Relaxed structures: TiMnSb

Films of TiMnSb with (100) faces were cut to different thicknesses. Each has the bulk's composition, and bare surfaces. Indices refer to the conventional cell of the ordered crystal (P4/nmm). The in-plane lattice was held at the bulk's, and all atoms relaxed.

TiMnSb (P4/nmm), relaxed in PBEsol (VASP):
{"group": "P4/nmm", "origin": 2, "cell": {"a": 4.068, "c": 6.042}, "sites": [["Mn", "2a", 0.25, 0.75, 0], ["Sb", "2c", 0.25, 0.25, 0.2722], ["Ti", "2c", 0.25, 0.25, 0.7526]]}

The (100) surface of TiMnSb (P4/nmm), 4.1 Å film, relaxed in PBEsol (VASP):
6
Lattice="4.0678 0 0 0 6.0423 0 0 0 15.0339" pbc="T T F"
Sb 0 1.636 6.228
Ti 0 4.779 6.497
Mn 2.034 0.171 6.783
Mn 0 5.871 8.251
Ti 2.034 1.264 8.537
Sb 2.034 4.406 8.806

The (100) surface of TiMnSb (P4/nmm), 6.1 Å film, spin-polarized, relaxed in PBEsol (VASP) (doubtful):
9
Lattice="4.0678 0 0 0 6.0423 0 0 0 17.0678" pbc="T T F"
Sb 0 1.574 6.331
Ti 0 4.667 6.514
Mn 2.034 0.031 6.717
Ti 2.034 1.531 8.534
Sb 2.034 4.257 8.534
Mn 0 5.988 8.534
Mn 2.034 0.031 10.351
Ti 0 4.667 10.554
Sb 0 1.574 10.737

The (100) surface of TiMnSb (P4/nmm), 8.1 Å film, spin-polarized, relaxed in PBEsol (VASP):
12
Lattice="4.0678 0 0 0 6.0423 0 0 0 19.1016" pbc="T T F"
Sb 0 1.691 6.324
Ti 0 4.773 6.533
Mn 2.034 0.163 6.689
Mn 0 0.016 8.484
Ti 2.034 1.564 8.525
Sb 2.034 4.389 8.542
Sb 0 1.653 10.56
Ti 0 4.478 10.576
Mn 2.034 6.026 10.618
Mn 0 5.879 12.413
Ti 2.034 1.269 12.569
Sb 2.034 4.351 12.778

The (100) surface of TiMnSb (P4/nmm), 10.2 Å film, spin-polarized, relaxed in PBEsol (VASP) (doubtful):
15
Lattice="4.0678 0 0 0 6.0423 0 0 0 21.1355" pbc="T T F"
Sb 0 1.621 6.343
Ti 0 4.721 6.511
Mn 2.034 0.083 6.681
Ti 2.034 1.49 8.548
Sb 2.034 4.322 8.536
Mn 0 5.992 8.487
Sb 0 1.578 10.568
Ti 0 4.473 10.568
Mn 2.034 5.978 10.568
Ti 2.034 1.49 12.587
Sb 2.034 4.322 12.599
Mn 0 5.992 12.649
Mn 2.034 0.083 14.454
Ti 0 4.721 14.625
Sb 0 1.621 14.792
